Relaxed structures: BaRu2O8

In BaRu2O8, one O atom in 24 (site 3 of 3) was replaced by N or Cl. All runs used one cell of 33 atoms, in which the atoms and the lattice relaxed.

BaRu2O8 (P-1), spin-polarized, relaxed in r2SCAN:
{"group": "P-1", "cell": {"a": 5.32, "b": 6.019, "c": 6.742, "alpha": 109.24, "beta": 90.01, "gamma": 116.22}, "sites": [["Ba", "1a", 0, 0, 0], ["O", "2i", 0.1063, 0.711, 0.2196], ["O", "2i", 0.166, 0.3321, 0.4193], ["O", "2i", 0.383, 0.7659, 0.8189], ["O", "2i", 0.395, 0.2889, 0.7804], ["Ru", "2i", 0.2116, 0.4234, 0.694]]}

BaRu2O8 (started in P-1), spin-polarized, relaxed in PBEsol (doubtful: it relaxed to a cell whose proportions differ from the given one's by over 8%):
{"group": "C2/m", "cell": {"a": 10.782, "b": 5.303, "c": 6.669, "beta": 111.0}, "sites": [["Ba", "2a", 0, 0, 0], ["O", "4i", 0.1179, 0.5, 0.1804], ["O", "4i", 0.1625, 0, 0.4172], ["O", "8j", 0.1435, 0.251, 0.7843], ["Ru", "4i", 0.2112, 0, 0.6949]]}

BaRu2O8 (started in P-1), spin-polarized, relaxed in r2SCAN+rVV10:
{"group": "C2/m", "cell": {"a": 10.533, "b": 5.252, "c": 6.738, "beta": 111.41}, "sites": [["Ba", "2a", 0, 0, 0], ["O", "4i", 0.111, 0.5, 0.1839], ["O", "4i", 0.1662, 0, 0.4177], ["O", "8j", 0.1455, 0.2538, 0.7806], ["Ru", "4i", 0.2136, 0, 0.6925]]}

N substituting for O (site 3 of 3) in BaRu2O8 (P-1), 1 in 24, spin-polarized, relaxed in r2SCAN:
33
Lattice="2.89 -2.675 6.286 -2.4344 5.2803 6.2533 -5.4716 -8.054 0.0571" pbc="T T T"
O -4.648 -5.409 1.135
O -2.202 -4.025 1.371
O -2.081 -1.343 1.395
Ru -3.13 -5.349 1.962
O -4.755 -8.085 2.692
O -3.172 0.079 3.645
O -3.271 -5.422 3.687
Ru -4.85 -2.766 4.376
Ru 0.532 -0.023 4.356
O -0.395 -1.369 4.885
O -0.416 1.297 4.904
O -0.428 -4.019 4.951
O -5.763 -4.057 5.075
O -3.392 -8.063 5.174
O -3.316 -2.621 5.18
Ba -2.529 -5.382 6.329
Ba -2.516 -0.09 6.294
Ba -2.426 5.252 6.252
O -1.634 2.626 7.426
O -1.696 -2.77 7.477
O 0.768 -1.34 7.619
O -4.633 -6.749 7.677
O -4.615 -1.404 7.677
O -4.598 -4.087 7.79
Ru -0.132 -2.681 8.21
Ru -5.565 -5.429 8.26
O -1.766 -5.617 8.938
O -1.764 -0.052 8.919
O -0.299 2.59 9.924
Ru -1.919 -0.062 10.645
N -2.847 -4.085 10.956
O -2.848 -1.406 11.186
O -0.382 -0.035 11.43

N substituting for O (site 3 of 3) in BaRu2O8 (P-1), 1 in 24, spin-polarized, relaxed in PBEsol (doubtful: it relaxed to a cell whose proportions differ from the given one's by over 8%):
33
Lattice="2.935 -2.6776 6.258 -2.3891 5.2508 6.1725 -5.4558 -8.0169 0.0295" pbc="T T T"
O -4.634 -5.378 1.101
O -2.143 -4.006 1.367
O -2.039 -1.343 1.372
Ru -3.114 -5.318 1.926
O -4.77 -8.037 2.635
O -3.115 0.075 3.602
O -3.237 -5.386 3.656
Ru -4.814 -2.761 4.314
Ru 0.547 -0.032 4.332
O -0.415 -4.021 4.919
O -0.38 -1.383 4.864
O -0.412 1.28 4.896
O -5.731 -4.057 5.007
O -3.36 -8.04 5.119
O -3.275 -2.613 5.115
Ba -7.82 -2.799 6.198
Ba -2.485 -0.128 6.222
Ba -2.465 -5.357 6.26
O -1.564 2.618 7.344
O -1.621 -2.766 7.39
O -4.566 -1.406 7.532
O 0.836 -1.344 7.512
O -4.537 -6.731 7.56
O -4.513 -4.07 7.663
Ru -5.478 -5.414 8.148
Ru -0.06 -2.679 8.133
O -1.692 -5.603 8.842
O -1.699 -0.087 8.813
O -0.183 2.557 9.846
Ru -1.832 -0.086 10.543
N -2.777 -4.082 10.885
O -2.756 -1.43 11.111
O -0.299 -0.037 11.336

N substituting for O (site 3 of 3) in BaRu2O8 (P-1), 1 in 24, spin-polarized, relaxed in r2SCAN+rVV10:
33
Lattice="2.7878 -2.6288 6.2786 -2.3839 5.2025 6.2679 -5.345 -7.9485 0.0735" pbc="T T T"
O -4.618 -5.33 1.167
O -2.143 -3.935 1.395
O -2.023 -1.334 1.42
Ru -3.086 -5.25 1.975
O -4.655 -7.997 2.694
O -3.237 -5.39 3.697
O -3.082 0.096 3.669
Ru 0.524 -0.018 4.341
Ru -4.712 -2.749 4.373
O -0.399 -1.36 4.886
O -0.411 1.305 4.903
O -0.444 -3.953 4.977
O -5.588 -4.033 5.132
O -3.27 -7.962 5.171
O -3.176 -2.563 5.161
Ba -2.52 -5.31 6.332
Ba -7.706 -2.738 6.341
Ba -2.461 -0.069 6.315
O -1.683 2.601 7.45
O -1.76 -2.754 7.52
O -4.552 -1.384 7.649
O 0.674 -1.286 7.586
O -4.574 -6.672 7.693
O -4.514 -4.012 7.851
Ru -0.186 -2.633 8.224
Ru -5.49 -5.352 8.304
O -1.736 -5.596 8.929
O -1.758 -0.063 8.935
O -0.342 2.531 9.951
Ru -1.885 -0.065 10.663
N -2.834 -4.029 10.908
O -2.797 -1.416 11.216
O -0.342 -0.023 11.433
